Relaxed structures: Cd4Se3Te

In Cd4Se3Te, every Cd atom was replaced by Zn, Hg or Pb. Each began in the structure of Cd4Se3Te, and the atoms and the lattice relaxed within its symmetry.

Cd4Se3Te (Cm), relaxed in LDA (VASP):
{"group": "Cm", "cell": {"a": 16.017, "b": 4.335, "c": 7.485, "beta": 117.83}, "sites": [["Cd", "2a", 0.0012, 0, 0.6785], ["Cd", "2a", 0.2494, 0.5, 0.087], ["Cd", "2a", 0.258, 0, 0.5881], ["Cd", "2a", 0.4905, 0, 0.1455], ["Se", "2a", 0.063, 0.5, 0.8977], ["Se", "2a", 0.3066, 0, 0.9753], ["Se", "2a", 0.3162, 0.5, 0.4826], ["Te", "2a", 0.0634, 0, 0.3935]]}

Cd4Se3Te (Cm), relaxed in LAK (VASP):
{"group": "Cm", "cell": {"a": 16.629, "b": 4.498, "c": 7.784, "beta": 117.9}, "sites": [["Cd", "2a", 0.0089, 0.5, 0.8589], ["Cd", "2a", 0.2432, 0.5, 0.4086], ["Cd", "2a", 0.2495, 0, 0.9085], ["Cd", "2a", 0.4991, 0.5, 0.3249], ["Se", "2a", 0.1842, 0, 0.5142], ["Se", "2a", 0.1927, 0.5, 0.0219], ["Se", "2a", 0.4365, 0, 0.1049], ["Te", "2a", 0.4376, 0.5, 0.6098]]}

Cd4Se3Te (Cm), relaxed in PBEsol (SIESTA):
{"group": "Cm", "cell": {"a": 16.064, "b": 4.372, "c": 7.534, "beta": 117.91}, "sites": [["Cd", "2a", 0.0092, 0.5, 0.8554], ["Cd", "2a", 0.2412, 0.5, 0.41], ["Cd", "2a", 0.2504, 0, 0.9117], ["Cd", "2a", 0.4986, 0.5, 0.322], ["Se", "2a", 0.1842, 0, 0.5168], ["Se", "2a", 0.1939, 0.5, 0.024], ["Se", "2a", 0.4374, 0, 0.104], ["Te", "2a", 0.4368, 0.5, 0.6079]]}

Zn4Se3Te (Cm), relaxed in LDA (VASP):
{"group": "Cm", "cell": {"a": 14.915, "b": 4.019, "c": 6.941, "beta": 117.73}, "sites": [["Se", "2a", 0.1838, 0, 0.5169], ["Se", "2a", 0.1919, 0.5, 0.0234], ["Se", "2a", 0.437, 0, 0.1027], ["Te", "2a", 0.4366, 0.5, 0.6061], ["Zn", "2a", 0.0002, 0, 0.3219], ["Zn", "2a", 0.0091, 0.5, 0.8555], ["Zn", "2a", 0.2421, 0.5, 0.411], ["Zn", "2a", 0.251, 0, 0.9142]]}

Hg4Se3Te (Cm), relaxed in LAK (VASP):
{"group": "Cm", "cell": {"a": 16.81, "b": 4.534, "c": 7.84, "beta": 117.69}, "sites": [["Hg", "2a", 0.0151, 0.5, 0.8489], ["Hg", "2a", 0.2427, 0.5, 0.4225], ["Hg", "2a", 0.2524, 0, 0.911], ["Hg", "2a", 0.4911, 0.5, 0.3176], ["Se", "2a", 0.1802, 0, 0.5159], ["Se", "2a", 0.1961, 0.5, 0.0309], ["Se", "2a", 0.4383, 0, 0.0965], ["Te", "2a", 0.4359, 0.5, 0.6083]]}

Hg4Se3Te (Cm), relaxed in PBEsol (SIESTA):
{"group": "Cm", "cell": {"a": 15.847, "b": 4.455, "c": 7.498, "beta": 117.67}, "sites": [["Hg", "2a", 0.0193, 0.5, 0.1678], ["Hg", "2a", 0.2397, 0.5, 0.0682], ["Hg", "2a", 0.2486, 0, 0.6063], ["Hg", "2a", 0.4844, 0.5, 0.6476], ["Se", "2a", 0.1769, 0, 0.8588], ["Se", "2a", 0.2049, 0.5, 0.3846], ["Se", "2a", 0.439, 0, 0.7708], ["Te", "2a", 0.4388, 0.5, 0.2476]]}

Pb4Se3Te (Imm2), unstable to distortion according to a learned potential, relaxed in LDA (VASP):
{"group": "Imm2", "cell": {"a": 4.754, "b": 12.328, "c": 9.592}, "sites": [["Pb", "2a", 0, 0, 0.3479], ["Pb", "2b", 0, 0.5, 0.3273], ["Pb", "4d", 0, 0.2437, 0.6649], ["Se", "2a", 0, 0, 0.6592], ["Se", "4d", 0, 0.25, 0.3424], ["Te", "2b", 0, 0.5, 0.6509]]}

Pb4Se3Te (started in Imm2), unstable to distortion according to a learned potential, relaxed in PBEsol (SIESTA):
{"group": "Cm", "cell": {"a": 15.653, "b": 4.96, "c": 9.474, "beta": 127.22}, "sites": [["Pb", "2a", 0.0311, 0.5, 0.8773], ["Pb", "2a", 0.0313, 0, 0.3563], ["Pb", "2a", 0.2752, 0.5, 0.4412], ["Pb", "2a", 0.2869, 0, 0.9529], ["Se", "2a", 0.0309, 0.5, 0.1929], ["Se", "2a", 0.2809, 0, 0.6215], ["Se", "2a", 0.281, 0.5, 0.1215], ["Te", "2a", 0.031, 0, 0.6847]]}

Hg4Se3Te (Cm), held on the lattice of Cd4Se3Te, relaxed in LDA (VASP):
{"group": "Cm", "cell": {"a": 16.017, "b": 4.335, "c": 7.485, "beta": 117.83}, "sites": [["Hg", "2a", 0.0109, 0, 0.6842], ["Hg", "2a", 0.2481, 0.5, 0.0927], ["Hg", "2a", 0.259, 0, 0.579], ["Hg", "2a", 0.4821, 0, 0.1454], ["Se", "2a", 0.0615, 0.5, 0.905], ["Se", "2a", 0.2998, 0, 0.9659], ["Se", "2a", 0.3225, 0.5, 0.4878], ["Te", "2a", 0.0644, 0, 0.3882]]}

Hg4Se3Te (Cm), held on the lattice of Cd4Se3Te, relaxed in PBEsol (SIESTA):
{"group": "Cm", "cell": {"a": 16.059, "b": 4.373, "c": 7.531, "beta": 117.88}, "sites": [["Hg", "2a", 0.0225, 0.5, 0.8665], ["Hg", "2a", 0.2403, 0.5, 0.418], ["Hg", "2a", 0.2506, 0, 0.8939], ["Hg", "2a", 0.4826, 0.5, 0.3168], ["Se", "2a", 0.1742, 0, 0.5009], ["Se", "2a", 0.2056, 0.5, 0.0338], ["Se", "2a", 0.4387, 0, 0.098], ["Te", "2a", 0.4371, 0.5, 0.624]]}
